Relaxed structures: LaInO3

Films of LaInO3 with (100) faces were cut to different thicknesses. Each has the bulk's composition, and bare surfaces. The in-plane lattice was held at the bulk's, and all atoms relaxed.

The (100) surface of LaInO3 (Pnma), 5.9 Å film, relaxed in PBEsol (Quantum ESPRESSO):
20
Lattice="8.205 0 0 0 5.6963 0 0 0 18.3194" pbc="T T F"
O 0.157 1.84 6.767
O 3.945 1.84 6.767
La 6.154 2.67 7.243
O 2.051 5.048 7.521
La 2.051 2.756 7.825
In 0.097 0.103 7.874
In 4.005 0.103 7.874
O 6.154 0.556 8.087
O 4.625 3.935 8.598
O 7.682 3.935 8.598
O 0.523 1.087 9.722
O 3.58 1.087 9.722
O 2.051 3.404 10.232
In 4.2 2.951 10.445
In 8.108 2.951 10.445
La 6.154 5.604 10.495
O 6.154 2.2 10.798
La 2.051 5.518 11.077
O 4.26 4.688 11.552
O 8.048 4.688 11.552

The (100) surface of LaInO3 (Pnma), 8.9 Å film, relaxed in PBEsol (Quantum ESPRESSO):
30
Lattice="8.205 0 0 0 5.6963 0 0 0 21.2881" pbc="T T F"
O 0.154 1.933 6.812
O 3.948 1.933 6.812
La 6.154 2.718 7.4
O 2.051 5.008 7.372
In 0.123 0.078 7.739
In 3.98 0.078 7.739
O 6.154 0.413 7.792
La 2.051 2.764 7.919
O 4.595 3.992 8.776
O 7.713 3.992 8.776
O 0.475 1.076 9.58
O 3.628 1.076 9.58
La 6.154 5.568 10.223
O 2.051 3.49 10.446
In 0 2.848 10.644
In 4.102 2.848 10.644
O 6.154 2.206 10.842
La 2.051 0.128 11.065
O 4.577 4.62 11.708
O 7.73 4.62 11.708
O 0.492 1.704 12.512
O 3.61 1.704 12.512
La 6.154 2.932 13.369
O 2.051 5.283 13.496
In 4.225 5.619 13.549
In 8.082 5.619 13.549
O 6.154 0.688 13.917
La 2.051 2.979 13.888
O 4.257 3.763 14.476
O 8.051 3.763 14.476

The (100) surface of LaInO3 (Pnma), 11.9 Å film, relaxed in PBEsol (Quantum ESPRESSO):
40
Lattice="8.205 0 0 0 5.6963 0 0 0 24.2568" pbc="T T F"
O 0.143 1.931 6.817
O 3.96 1.931 6.817
O 2.051 5.018 7.316
La 6.154 2.704 7.442
In 0.127 0.078 7.751
In 3.976 0.078 7.751
O 6.154 0.402 7.824
La 2.051 2.776 7.861
O 4.599 4.001 8.79
O 7.709 4.001 8.79
O 0.477 1.039 9.603
O 3.626 1.039 9.603
O 2.051 3.531 10.293
La 6.154 5.551 10.258
In 0.039 2.861 10.608
In 4.063 2.861 10.608
O 6.154 2.225 10.739
La 2.051 0.083 11.084
O 4.592 4.579 11.804
O 7.716 4.579 11.804
O 0.489 1.731 12.453
O 3.613 1.731 12.453
La 6.154 2.931 13.172
O 2.051 5.073 13.518
In 4.142 0.012 13.649
In 8.166 0.012 13.649
O 6.154 0.683 13.964
La 2.051 2.703 13.999
O 4.579 3.887 14.654
O 7.728 3.887 14.654
O 0.496 1.152 15.467
O 3.606 1.152 15.467
O 2.051 3.25 16.433
La 6.154 5.624 16.396
In 4.229 2.926 16.506
In 8.078 2.926 16.506
La 2.051 5.552 16.815
O 6.154 2.17 16.94
O 4.245 4.779 17.44
O 8.062 4.779 17.44
